Relaxed structures: BiSBr

In BiSBr, one Br atom in 8 was replaced by Cl or Se. All runs used one cell of 24 atoms, in which the atoms and the lattice relaxed.

BiSBr (Pnma), relaxed in rev-vdW-DF2 (VASP):
{"group": "Pnma", "cell": {"a": 8.213, "b": 4.068, "c": 9.823}, "sites": [["Bi", "4c", 0.14, 0.25, 0.868], ["Br", "4c", 0.011, 0.25, 0.3273], ["S", "4c", 0.1672, 0.75, 0.0536]]}

Cl substituting for Br in BiSBr (Pnma), 1 in 8, relaxed in r2SCAN+D3(BJ) (VASP):
24
Lattice="0 -8.1027 0 8.2063 0 0.0143 0.017 4.0514 9.8392" pbc="T T T"
S 6.833 -5.07 0.528
S 6.833 -1.007 0.528
Bi 1.101 -5.083 1.33
Bi 1.101 -0.994 1.33
Br 4.008 -7.09 1.721
Br 4.012 -3.039 1.726
Cl 8.142 1.013 3.076
Br 8.108 -3.039 3.24
Bi 5.227 -5.063 3.62
Bi 5.227 -1.014 3.62
S 2.746 -5.072 4.419
S 2.746 -1.005 4.419
S 5.469 -3.039 5.425
S 5.501 1.013 5.419
Bi 2.988 -3.039 6.22
Bi 3.017 1.013 6.232
Br 0.109 -5.074 6.644
Br 0.109 -1.003 6.644
Br 4.212 -1.018 8.125
Br 4.212 3.044 8.125
Bi 7.102 -3.039 8.564
Bi 7.116 1.013 8.568
S 1.378 -3.039 9.346
S 1.381 1.013 9.373

Cl substituting for Br in BiSBr (Pnma), 1 in 8, relaxed in rev-vdW-DF2 (VASP):
24
Lattice="0 -8.1199 0 8.1844 0 0.0149 0.0178 4.06 9.8051" pbc="T T T"
S 6.804 -5.08 0.553
S 6.804 -1.01 0.553
Bi 1.137 -5.093 1.323
Bi 1.137 -0.996 1.323
Br 3.998 -7.105 1.695
Br 4.001 -3.045 1.701
Cl 8.121 1.015 3.087
Br 8.091 -3.045 3.25
Bi 5.254 -5.074 3.612
Bi 5.254 -1.016 3.612
S 2.73 -5.082 4.378
S 2.73 -1.007 4.378
S 5.465 -3.045 5.436
S 5.497 1.015 5.43
Bi 2.941 -3.045 6.199
Bi 2.969 1.015 6.211
Br 0.107 -5.086 6.595
Br 0.107 -1.004 6.595
Br 4.2 -1.02 8.121
Br 4.2 3.05 8.121
Bi 7.045 -3.045 8.533
Bi 7.058 1.015 8.539
S 1.385 -3.045 9.285
S 1.388 1.015 9.313

Cl substituting for Br in BiSBr (Pnma), 1 in 8, relaxed in LDA (CP2K):
24
Lattice="0 -8.0457 0 8.0159 0 0.0127 0.0152 4.0229 9.5545" pbc="T T T"
S 6.656 -5.034 0.563
S 6.656 -1.001 0.563
Bi 1.15 -5.049 1.286
Bi 1.15 -0.985 1.286
Br 3.952 -7.04 1.613
Br 3.956 -3.017 1.622
Cl 7.969 1.006 3.035
Br 7.962 -3.017 3.204
Bi 5.186 -5.031 3.526
Bi 5.186 -1.003 3.526
S 2.666 -5.04 4.237
S 2.666 -0.995 4.237
S 5.36 -3.017 5.327
S 5.391 1.006 5.326
Bi 2.841 -3.017 6.032
Bi 2.869 1.006 6.052
Br 0.068 -5.039 6.383
Br 0.068 -0.995 6.383
Br 4.075 -1.014 7.952
Br 4.075 3.025 7.952
Bi 6.861 -3.017 8.314
Bi 6.876 1.006 8.323
S 1.363 -3.017 9.017
S 1.369 1.006 9.047

Se substituting for Br in BiSBr (Pnma), 1 in 8, spin-polarized, relaxed in r2SCAN+D3(BJ) (VASP):
24
Lattice="0 -8.1297 0 8.2395 0 -0.0105 -0.0125 4.0648 9.8088" pbc="T T T"
S 6.904 -5.117 0.513
S 6.904 -0.98 0.513
Bi 1.16 -5.124 1.329
Bi 1.16 -0.973 1.329
Br 4.024 -7.113 1.699
Br 4.053 -3.049 1.713
Se 8.064 1.016 3.002
Br 8.156 -3.049 3.157
Bi 5.215 -5.083 3.624
Bi 5.215 -1.015 3.624
S 2.722 -5.108 4.416
S 2.722 -0.989 4.416
S 5.443 -3.049 5.411
S 5.473 1.016 5.423
Bi 2.956 -3.049 6.209
Bi 3.002 1.016 6.264
Br 0.053 -5.095 6.572
Br 0.053 -1.002 6.572
Br 4.193 -1.041 8.1
Br 4.193 3.073 8.1
Bi 7.129 -3.049 8.504
Bi 7.179 1.016 8.528
S 1.377 -3.049 9.275
S 1.375 1.016 9.287

Se substituting for Br in BiSBr (Pnma), 1 in 8, spin-polarized, relaxed in rev-vdW-DF2 (VASP):
24
Lattice="0 -8.1437 0 8.215 0 -0.0119 -0.0142 4.0719 9.7647" pbc="T T T"
S 6.871 -5.133 0.54
S 6.871 -0.975 0.54
Bi 1.196 -5.142 1.33
Bi 1.196 -0.966 1.33
Br 4.01 -7.126 1.666
Br 4.045 -3.054 1.682
Se 8.028 1.018 2.995
Br 8.127 -3.054 3.161
Bi 5.248 -5.096 3.607
Bi 5.248 -1.012 3.607
S 2.705 -5.117 4.366
S 2.705 -0.991 4.366
S 5.441 -3.054 5.414
S 5.464 1.018 5.43
Bi 2.912 -3.054 6.179
Bi 2.946 1.018 6.232
Br 0.047 -5.106 6.515
Br 0.047 -1.002 6.515
Br 4.179 -1.042 8.088
Br 4.179 3.078 8.088
Bi 7.065 -3.054 8.457
Bi 7.121 1.018 8.498
S 1.378 -3.054 9.203
S 1.378 1.018 9.227

Se substituting for Br in BiSBr (Pnma), 1 in 8, spin-polarized, relaxed in LDA (CP2K):
24
Lattice="0 -8.0658 0 8.0524 0 -0.0109 -0.013 4.0329 9.5223" pbc="T T T"
S 6.721 -5.085 0.547
S 6.721 -0.965 0.547
Bi 1.198 -5.1 1.297
Bi 1.198 -0.949 1.297
Br 3.966 -7.058 1.592
Br 4 -3.025 1.608
Se 7.914 1.008 2.947
Br 7.992 -3.025 3.117
Bi 5.181 -5.047 3.524
Bi 5.181 -1.002 3.524
S 2.645 -5.071 4.236
S 2.645 -0.978 4.236
S 5.339 -3.025 5.31
S 5.369 1.008 5.329
Bi 2.815 -3.025 6.022
Bi 2.859 1.008 6.089
Br 0.017 -5.055 6.304
Br 0.017 -0.995 6.304
Br 4.065 -1.035 7.93
Br 4.065 3.052 7.93
Bi 6.894 -3.025 8.242
Bi 6.951 1.008 8.291
S 1.359 -3.025 8.945
S 1.359 1.008 8.972
